Relaxed structures: Al4CO4

In Al4CO4, one Al atom in 24 (site 3 of 3) was replaced by Mn, Te or Au. All runs used one cell of 54 atoms, in which the atoms and the lattice relaxed.

Mn substituting for Al (site 3 of 3) in Al4CO4 (Cmc21), 1 in 24, spin-polarized, relaxed in HSE06:
54
Lattice="0.0351 8.5302 -0.0113 -0.019 -0.0122 9.1246 8.6489 4.3006 -0.0236" pbc="T T T"
Al 2.887 3.737 0.002
Al 0.038 8.018 -0.003
Al 5.771 5.145 0.692
Al 0.029 5.154 0.736
Al 2.925 9.364 0.709
C 5.852 6.944 1.532
C 2.891 2.578 1.593
C 8.645 11.195 1.565
O 2.895 7.925 1.703
O 5.739 3.832 1.846
O 0.051 3.804 1.854
Mn 4.272 6.931 2.63
Al 1.577 7.137 2.627
Al 7.388 7.219 2.643
Al 7.1 11.448 2.635
Al 1.343 2.86 2.667
Al 4.438 2.888 2.654
O 8.648 5.981 3.12
O 5.795 10.244 3.148
O 2.709 5.849 3.183
O 4.286 3.746 4.246
O 7.23 3.753 4.244
O 1.463 8.024 4.212
O 7.209 8.031 4.235
O 1.484 3.627 4.303
O 4.427 7.95 4.332
Al -0.001 0.535 4.556
Al 2.835 4.771 4.601
Al 5.779 9.083 4.556
Al 5.757 3.426 5.276
Al 2.912 7.673 5.274
Al 8.65 7.685 5.294
C 8.626 5.948 6.143
C 5.782 10.229 6.145
C 2.871 5.939 6.166
O 0.014 4.757 6.403
O 5.749 4.773 6.391
O 2.897 9.036 6.38
Al 1.547 1.393 7.213
Al 1.322 5.665 7.225
Al 4.434 5.673 7.205
Al 7.066 5.678 7.187
Al 4.209 9.95 7.18
Al 7.35 9.97 7.185
O 2.856 2.605 7.704
O 5.755 6.871 7.69
O 8.659 11.163 7.69
O 1.475 4.826 8.827
O 4.278 4.828 8.813
O 7.218 4.855 8.801
O 1.422 9.09 8.798
O 4.374 9.108 8.779
O 7.204 9.118 8.779
Al 5.792 8.052 9.052

Mn substituting for Al (site 3 of 3) in Al4CO4 (Cmc21), 1 in 24, spin-polarized, relaxed in PBEsol:
54
Lattice="0.0327 8.52 -0.0153 -0.0122 -0.0164 9.1421 8.6832 4.2929 -0.0192" pbc="T T T"
Al 2.899 3.737 0.009
Al 0.031 8.019 0
Al 0.025 5.149 0.733
Al 5.784 5.161 0.711
Al 2.938 9.355 0.701
C 2.903 2.573 1.598
C 5.844 6.952 1.56
C 8.683 11.181 1.571
O 2.914 7.89 1.682
O 5.765 3.821 1.849
O 0.047 3.791 1.851
Mn 4.276 6.939 2.637
Al 1.583 7.122 2.625
Al 7.404 7.194 2.645
Al 7.13 11.425 2.637
Al 1.347 2.847 2.667
Al 4.457 2.876 2.657
O 8.681 5.954 3.124
O 5.819 10.214 3.143
O 2.746 5.849 3.192
O 1.475 8.011 4.214
O 7.244 8.009 4.247
O 1.495 3.621 4.306
O 4.306 3.724 4.262
O 7.266 3.734 4.261
O 4.454 7.908 4.329
Al 0.002 0.525 4.569
Al 2.861 4.755 4.618
Al 5.809 9.056 4.56
Al 0.006 3.374 5.322
Al 5.786 3.411 5.289
Al 2.925 7.648 5.276
C 2.888 5.924 6.181
C 8.666 5.931 6.16
C 5.81 10.202 6.15
O 0.019 4.753 6.41
O 5.778 4.764 6.408
O 2.914 9.025 6.377
Al 1.558 1.393 7.222
Al 1.332 5.662 7.238
Al 4.455 5.667 7.224
Al 7.102 5.673 7.21
Al 4.233 9.938 7.186
Al 7.378 9.956 7.199
O 2.875 2.609 7.712
O 5.782 6.87 7.708
O 8.693 11.157 7.702
O 1.484 4.819 8.844
O 4.298 4.825 8.838
O 7.251 4.858 8.835
O 1.433 9.081 8.812
O 4.396 9.101 8.793
O 7.233 9.109 8.803
Al 5.815 8.042 9.089

Mn substituting for Al (site 3 of 3) in Al4CO4 (Cmc21), 1 in 24, spin-polarized, relaxed in r2SCAN:
54
Lattice="0.0343 8.5132 -0.0128 -0.018 -0.0137 9.1208 8.6554 4.2912 -0.0234" pbc="T T T"
Al 2.89 3.736 0.004
Al 0.036 8.01 -0.003
Al 0.028 5.143 0.738
Al 5.774 5.141 0.701
Al 2.928 9.345 0.71
C 5.85 6.936 1.537
C 2.893 2.573 1.592
C 8.652 11.173 1.563
O 2.896 7.899 1.697
O 5.744 3.819 1.844
O 0.052 3.792 1.853
Mn 4.273 6.909 2.627
Al 1.576 7.115 2.624
Al 7.39 7.194 2.638
Al 7.106 11.416 2.63
Al 1.345 2.845 2.664
Al 4.442 2.874 2.651
O 8.654 5.953 3.113
O 5.8 10.208 3.136
O 2.714 5.828 3.178
O 4.292 3.731 4.246
O 7.236 3.738 4.245
O 1.466 8.003 4.21
O 7.218 8.007 4.233
O 1.485 3.614 4.302
O 4.428 7.923 4.326
Al -0.002 0.527 4.556
Al 2.842 4.753 4.603
Al 5.786 9.055 4.55
Al 5.763 3.418 5.279
Al 2.913 7.654 5.273
Al 8.658 7.668 5.294
C 8.633 5.933 6.142
C 5.787 10.203 6.139
C 2.874 5.925 6.164
O 0.015 4.752 6.398
O 5.754 4.767 6.39
O 2.9 9.021 6.372
Al 1.548 1.397 7.208
Al 1.324 5.661 7.22
Al 4.437 5.668 7.202
Al 7.073 5.674 7.185
Al 4.214 9.936 7.174
Al 7.354 9.954 7.18
O 2.86 2.612 7.694
O 5.76 6.87 7.681
O 8.664 11.153 7.68
O 1.474 4.819 8.823
O 4.283 4.823 8.812
O 7.222 4.851 8.802
O 1.425 9.075 8.793
O 4.376 9.094 8.775
O 7.21 9.104 8.777
Al 5.796 8.04 9.054

Te substituting for Al (site 3 of 3) in Al4CO4 (Cmc21), 1 in 24, spin-polarized, relaxed in HSE06:
54
Lattice="0.0464 8.5377 0.0281 -0.0996 0.0301 9.1572 8.6925 4.3154 -0.0804" pbc="T T T"
Al 2.926 3.744 0.002
Al 5.864 5.123 0.571
Al 0.076 5.195 0.771
Al 3.001 9.332 0.794
C 6.01 6.966 1.381
C 8.654 11.269 1.523
C 2.895 2.563 1.598
O 5.753 3.879 1.8
O 0.085 3.86 1.909
O 2.994 7.856 1.87
Al 4.44 2.942 2.64
Te 4.433 6.58 2.581
Al 7.457 7.296 2.608
Al 7.126 11.507 2.63
Al 1.361 2.879 2.719
Al 1.488 7.155 2.724
O 8.657 6.032 3.085
O 2.266 5.711 3.247
O 5.824 10.324 3.17
O 4.237 3.797 4.225
O 7.214 3.813 4.208
O 7.176 8.072 4.212
O 1.407 8.103 4.266
O 1.466 3.51 4.416
O 4.289 8.206 4.368
Al 8.63 4.902 4.508
Al 2.727 4.769 4.645
Al 5.745 9.159 4.574
Al 5.725 3.479 5.238
Al 8.633 7.72 5.289
Al 2.857 7.767 5.322
C 8.61 5.987 6.141
C 2.822 5.996 6.171
C 5.754 10.299 6.185
O 5.711 4.84 6.335
O -0.032 4.805 6.429
O 2.841 9.073 6.495
Al 7.03 5.731 7.127
Al 4.397 5.718 7.171
Al 4.166 10.017 7.23
Al 7.359 10.046 7.171
Al 1.491 1.428 7.278
Al 1.287 5.714 7.255
O 5.723 6.931 7.642
O 2.798 2.655 7.738
O -0.017 6.912 7.754
O 7.202 4.883 8.716
O 4.265 4.851 8.77
O 4.346 9.154 8.845
O 7.222 9.186 8.762
O 1.44 4.898 8.878
O 1.415 9.101 8.911
Al 5.804 8.132 8.977
Al -0.03 8.054 9.163

Te substituting for Al (site 3 of 3) in Al4CO4 (Cmc21), 1 in 24, spin-polarized, relaxed in PBEsol:
54
Lattice="0.0473 8.531 0.0266 -0.0985 0.0285 9.1764 8.7308 4.3128 -0.0798" pbc="T T T"
Al 2.938 3.749 0.009
Al 5.884 5.133 0.574
Al 0.076 5.196 0.771
Al 3.016 9.324 0.799
C 6.032 6.968 1.391
C 8.696 11.265 1.527
C 2.907 2.563 1.6
O 5.779 3.876 1.804
O 0.086 3.856 1.913
O 3.002 7.847 1.869
Al 4.458 2.934 2.641
Te 4.464 6.544 2.623
Al 7.486 7.284 2.612
Al 7.163 11.495 2.633
Al 1.37 2.872 2.723
Al 1.504 7.149 2.718
O 8.698 6.015 3.087
O 2.29 5.69 3.243
O 5.852 10.305 3.17
O 4.257 3.79 4.236
O 7.248 3.803 4.222
O 7.207 8.058 4.225
O 1.414 8.087 4.275
O 1.478 3.494 4.431
O 4.303 8.191 4.359
Al 8.669 4.891 4.523
Al 5.773 9.144 4.583
Al 2.742 4.754 4.663
Al 5.753 3.47 5.247
Al 8.671 7.707 5.299
Al 2.867 7.754 5.328
C 2.835 5.988 6.182
C 8.65 5.976 6.156
C 5.779 10.283 6.194
O 5.736 4.838 6.346
O -0.03 4.806 6.436
O 2.858 9.069 6.5
Al 7.063 5.731 7.142
Al 4.414 5.718 7.186
Al 4.188 10.016 7.243
Al 7.39 10.043 7.183
Al 1.498 1.433 7.292
Al 1.295 5.715 7.268
O 2.812 2.668 7.745
O 5.748 6.936 7.655
O -0.017 6.919 7.763
O 7.234 4.889 8.74
O 4.281 4.853 8.791
O 7.256 9.184 8.782
O 1.447 4.9 8.898
O 1.425 9.101 8.929
O 4.367 9.157 8.865
Al 5.828 8.133 9.004
Al -0.028 8.056 9.185

Te substituting for Al (site 3 of 3) in Al4CO4 (Cmc21), 1 in 24, spin-polarized, relaxed in r2SCAN:
54
Lattice="0.0482 8.5282 0.0278 -0.1001 0.0298 9.1551 8.6992 4.3124 -0.0809" pbc="T T T"
Al 2.928 3.745 0.003
Al 5.867 5.117 0.573
Al 0.078 5.191 0.775
Al 3.005 9.32 0.799
C 6.022 6.959 1.377
C 8.664 11.26 1.521
C 2.897 2.561 1.596
O 5.757 3.868 1.798
O 0.088 3.855 1.912
O 2.992 7.849 1.869
Al 4.443 2.927 2.637
Te 4.456 6.562 2.604
Al 7.464 7.286 2.606
Al 7.136 11.488 2.626
Al 1.364 2.867 2.718
Al 1.495 7.144 2.718
O 8.663 6.016 3.079
O 2.269 5.692 3.243
O 5.834 10.298 3.159
O 4.239 3.783 4.225
O 7.216 3.805 4.207
O 7.184 8.061 4.213
O 1.408 8.088 4.266
O 1.468 3.497 4.418
O 4.286 8.207 4.366
Al 8.634 4.892 4.507
Al 2.73 4.754 4.647
Al 5.754 9.148 4.574
Al 5.729 3.477 5.24
Al 8.64 7.711 5.292
Al 2.855 7.759 5.323
C 8.616 5.979 6.139
C 2.824 5.989 6.167
C 5.759 10.288 6.183
O 5.713 4.842 6.331
O -0.031 4.804 6.426
O 2.844 9.067 6.493
Al 7.035 5.733 7.124
Al 4.398 5.72 7.168
Al 4.17 10.014 7.227
Al 7.365 10.043 7.168
Al 1.49 1.433 7.276
Al 1.29 5.715 7.251
O 5.727 6.937 7.632
O 2.799 2.665 7.728
O -0.016 6.916 7.745
O 7.203 4.883 8.713
O 4.268 4.85 8.767
O 4.349 9.15 8.844
O 7.231 9.181 8.76
O 1.44 4.898 8.876
O 1.418 9.096 8.909
Al 5.809 8.13 8.975
Al -0.029 8.051 9.161

Au substituting for Al (site 3 of 3) in Al4CO4 (Cmc21), 1 in 24, relaxed in HSE06:
54
Lattice="0.0529 8.5353 0.0065 -0.0481 0.007 9.1618 8.6839 4.3209 -0.0422" pbc="T T T"
Al 2.9 3.742 -0.004
Al 0.062 8.034 0.023
Al 5.779 5.096 0.628
Al 2.964 9.376 0.74
Al 0.062 5.182 0.757
C 5.994 7.005 1.469
C 2.904 2.591 1.599
C 8.676 11.243 1.574
O 5.754 3.827 1.819
O 2.862 7.958 1.773
O 0.085 3.848 1.898
Au 4.356 6.63 2.42
Al 1.369 2.878 2.705
Al 4.45 2.901 2.664
Al 1.557 7.158 2.696
Al 7.462 7.312 2.693
Al 7.136 11.476 2.657
O 8.677 6.034 3.133
O 2.567 5.792 3.206
O 5.834 10.282 3.188
O 4.286 3.769 4.25
O 7.237 3.796 4.243
O 1.445 8.052 4.268
O 7.234 8.089 4.273
O 1.49 3.598 4.366
O 4.405 8.047 4.42
Al 8.658 4.881 4.544
Al 2.822 4.78 4.633
Al 5.767 9.11 4.599
Al 5.761 3.452 5.276
Al 2.925 7.714 5.301
Al -0.003 3.409 5.372
C 2.859 5.963 6.186
C 8.639 5.986 6.165
C 5.793 10.273 6.197
O 0.012 4.796 6.442
O 5.76 4.801 6.391
O 2.884 9.046 6.46
Al 4.435 5.697 7.187
Al 7.072 5.709 7.182
Al 4.205 9.976 7.221
Al 7.386 10.036 7.204
Al 1.523 1.404 7.259
Al 1.323 5.704 7.263
O 2.834 2.619 7.748
O 5.76 6.904 7.672
O 0.009 6.903 7.767
O 4.279 4.828 8.789
O 7.22 4.906 8.817
O 4.387 9.122 8.837
O 7.253 9.166 8.793
O 1.471 4.868 8.873
O 1.419 9.122 8.873
Al 5.845 8.103 8.991

Au substituting for Al (site 3 of 3) in Al4CO4 (Cmc21), 1 in 24, relaxed in PBEsol:
54
Lattice="0.0489 8.5231 -0.0025 -0.0414 -0.0027 9.1777 8.7272 4.3104 -0.0404" pbc="T T T"
Al 2.914 3.746 0
Al 0.054 8.035 0.022
Al 5.798 5.111 0.644
Al 0.058 5.175 0.75
Al 2.972 9.365 0.728
C 6.026 7.002 1.481
C 2.922 2.59 1.599
C 8.717 11.224 1.572
O 5.787 3.815 1.82
O 2.854 7.935 1.752
O 0.094 3.837 1.896
Au 4.388 6.613 2.449
Al 1.384 2.868 2.706
Al 4.474 2.889 2.663
Al 1.561 7.134 2.688
Al 7.503 7.276 2.686
Al 7.171 11.449 2.652
O 0.006 1.691 3.174
O 2.59 5.767 3.205
O 5.863 10.247 3.176
O 4.311 3.744 4.263
O 7.277 3.775 4.256
O 1.448 8.018 4.273
O 7.273 8.057 4.277
O 1.505 3.58 4.376
O 4.424 8.014 4.405
Al 2.847 4.758 4.647
Al 8.705 4.856 4.559
Al 5.804 9.078 4.592
Al 5.794 3.432 5.284
Al 2.932 7.682 5.3
Al 0 3.392 5.375
C 2.879 5.943 6.197
C 8.685 5.962 6.179
C 5.822 10.238 6.195
O 0.014 4.79 6.441
O 5.793 4.785 6.405
O 2.9 9.029 6.451
Al 4.46 5.687 7.202
Al 7.112 5.697 7.2
Al 4.229 9.957 7.222
Al 7.421 10.013 7.209
Al 1.534 1.404 7.265
Al 1.332 5.696 7.27
O 5.791 6.897 7.682
O 2.855 2.62 7.751
O 0.007 6.901 7.768
O 4.303 4.821 8.81
O 7.257 4.899 8.845
O 4.407 9.107 8.844
O 7.289 9.148 8.808
O 1.481 4.858 8.884
O 1.424 9.114 8.878
Al 5.87 8.087 9.023

Au substituting for Al (site 3 of 3) in Al4CO4 (Cmc21), 1 in 24, relaxed in r2SCAN:
54
Lattice="0.0503 8.5183 0.0033 -0.0483 0.0035 9.1581 8.6938 4.3096 -0.044" pbc="T T T"
Al 2.904 3.742 -0.004
Al 0.058 8.026 0.021
Al 5.784 5.092 0.634
Al 2.964 9.356 0.739
Al 0.061 5.17 0.758
C 6.015 6.988 1.464
C 2.908 2.587 1.596
C 8.682 11.219 1.567
O 5.761 3.814 1.816
O 2.846 7.938 1.769
O 0.092 3.839 1.9
Au 4.369 6.599 2.426
Al 7.142 11.444 2.649
Al 1.375 2.865 2.703
Al 4.455 2.887 2.658
Al 1.551 7.132 2.693
Al 7.474 7.281 2.684
O -0.001 1.694 3.168
O 2.559 5.762 3.2
O 5.84 10.244 3.171
O 4.292 3.751 4.248
O 7.242 3.78 4.241
O 1.44 8.022 4.27
O 7.243 8.06 4.268
O 1.493 3.579 4.369
O 4.399 8.031 4.412
Al 8.666 4.86 4.543
Al 2.827 4.76 4.634
Al 5.777 9.083 4.587
Al 5.767 3.443 5.276
Al 2.92 7.692 5.3
Al -0.004 3.398 5.372
C 2.863 5.946 6.183
C 8.647 5.967 6.163
C 5.796 10.246 6.187
O 0.01 4.79 6.434
O 5.766 4.793 6.386
O 2.883 9.029 6.452
Al 4.439 5.691 7.184
Al 7.079 5.703 7.178
Al 4.207 9.959 7.213
Al 7.391 10.016 7.195
Al 1.524 1.407 7.254
Al 1.323 5.698 7.256
O 2.838 2.624 7.736
O 5.764 6.901 7.659
O 0.006 6.9 7.754
O 4.286 4.82 8.784
O 7.225 4.897 8.814
O 4.386 9.104 8.831
O 7.261 9.147 8.786
O 1.47 4.861 8.868
O 1.418 9.108 8.865
Al 5.847 8.088 8.993
